Computed properties of Al6SnAu (P4/nmm)

Al6SnAu was built from In (I4/mmm) by replacing 25% of the In by Sn in an ordered pattern, then replacing In by Al, then making a 2 + 2 superlattice of Sn and Au (001) planes.

How was it computed?
The geometry is from r2SCAN (VASP, 450 eV cutoff) under symmetry constraints. Values from PBEsol (GPAW) and the machine-learned potential PET-OMat-S follow a separate relaxation.

Computing times, on virtual CPUs of a shared server
Method | k-points | One run
r2SCAN (VASP) | 7×7×2 | not given
PBEsol (GPAW) | 7×7×2 | 3.5 min on 2 CPUs
rSCAN (VASP) | 7×7×2 | not given
PET-OMat-S | n/a | under 1 s on 1 CPU
One run is the wall time to compute the 16-atom cell from scratch, at fixed geometry with those k-points, plus any analysis of its bands, orbitals and charges, which differs between methods.

A machine-learned potential finds that this structure, once disturbed, distorts and gains at least 31 meV per atom. The density of states is a broadened average over interpolated bands, and can be 20% or more from the value at the Fermi level itself. A review of the runs doubts the density of states, as the k-mesh, or the interpolation on it, may be too coarse.

Where are the atoms?
The crystal is tetragonal (P4/nmm). Its primitive cell in fractional coordinates:
a, b, c = 4.11, 4.11, 16.486 Å; α, β, γ = 90°, 90°, 90°
Au 0 0 0.9914
Au 0.5 0.5 0.7586
Sn 0 0 0.5082
Sn 0.5 0.5 0.2418
Al 0 0.5 0.875
Al 0 0.5 0.375
Al 0.5 0 0.1101
Al 0.5 0 0.6399
Al 0.5 0.5 0.9944
Al 0.5 0.5 0.5024
Al 0 0 0.2476
Al 0 0 0.7556
Al 0.5 0 0.875
Al 0.5 0 0.375
Al 0 0.5 0.1101
Al 0 0.5 0.6399

What does the calculation predict?
Property | r2SCAN | PBEsol | PET-OMat-S
Formation energy (eV/atom) | 0.070 | −0.006 | 0.014
Volume per atom (Å³) | 17.40 | 17.61 | 18.13
Density of states within 0.4 eV of E_F (states/eV per atom) | 0.40 | 0.42 | n/a

It has no band gap in r2SCAN.

What is known of its stability?
At 0 K, PET-OMat-S finds it unstable, with imaginary vibration at the zone centre (down to 34i cm⁻¹). In r2SCAN it is unstable against its elements.